Relaxed structures: MoO3

In MoO3, every O atom was replaced by S or Se. Each began in the structure of MoO3, and the atoms and the lattice relaxed within its symmetry.

MoO3 (Cc), relaxed in WC (Quantum ESPRESSO):
{"group": "Cc", "cell": {"a": 9.386, "b": 5.354, "c": 5.395, "beta": 125.07}, "sites": [["Mo", "4a", 0.0007, 0.2407, 0.501], ["O", "4a", 0.2275, 0.2183, 0.7701], ["O", "4a", 0.4606, 0.4692, 0.2801], ["O", "4a", 0.4915, 0.0269, 0.7601]]}

MoS3 (Imma), relaxed in LDA (SIESTA):
{"group": "Imma", "cell": {"a": 6.756, "b": 8.039, "c": 5.357}, "sites": [["Mo", "4a", 0, 0, 0], ["S", "4e", 0, 0.25, 0.7771], ["S", "8g", 0.25, 0.1152, 0.25]]}

MoSe3 (Imma), relaxed in r2SCAN (VASP):
{"group": "Imma", "cell": {"a": 7.077, "b": 8.649, "c": 5.998}, "sites": [["Mo", "4a", 0, 0, 0], ["Se", "4e", 0, 0.25, 0.7943], ["Se", "8g", 0.25, 0.1057, 0.25]]}

MoSe3 (Imma), relaxed in WC (Quantum ESPRESSO):
{"group": "Imma", "cell": {"a": 7.073, "b": 8.616, "c": 5.813}, "sites": [["Mo", "4a", 0, 0, 0], ["Se", "4e", 0, 0.25, 0.785], ["Se", "8g", 0.25, 0.1059, 0.25]]}

MoSe3 (Imma), relaxed in TPSS (VASP):
{"group": "Imma", "cell": {"a": 7.114, "b": 8.695, "c": 5.949}, "sites": [["Mo", "4a", 0, 0, 0], ["Se", "4e", 0, 0.25, 0.2101], ["Se", "8g", 0.25, 0.1054, 0.75]]}

MoSe3 (Imma), relaxed in LDA (SIESTA):
{"group": "Imma", "cell": {"a": 7.102, "b": 8.638, "c": 5.782}, "sites": [["Mo", "4a", 0, 0, 0], ["Se", "4e", 0, 0.25, 0.7804], ["Se", "8g", 0.25, 0.1041, 0.25]]}
